Relaxed structures: NbN

In NbN, one N atom in 18 was replaced by C or P. All runs used one cell of 36 atoms, in which the atoms and the lattice relaxed.

P substituting for N in NbN (P-6m2), 1 in 18, relaxed in PBEsol:
{"group": "R3m", "cell": {"a": 8.884, "c": 17.288}, "sites": [["N", "3a", 0, 0, 0.1115], ["N", "3a", 0, 0, 0.2788], ["N", "3a", 0, 0, 0.4441], ["N", "3a", 0, 0, 0.6083], ["N", "3a", 0, 0, 0.9463], ["N", "18c", 0.0013, 0.3314, 0.1111], ["N", "18c", 0.0014, 0.3361, 0.9445], ["Nb", "9b", 0.0992, 0.5496, 0.5308], ["Nb", "9b", 0.0997, 0.5498, 0.3578], ["Nb", "9b", 0.1109, 0.2217, 0.0285], ["Nb", "9b", 0.1109, 0.5554, 0.0281], ["Nb", "9b", 0.1109, 0.2217, 0.1945], ["Nb", "9b", 0.1109, 0.2219, 0.5269], ["P", "3a", 0, 0, 0.7777]]}
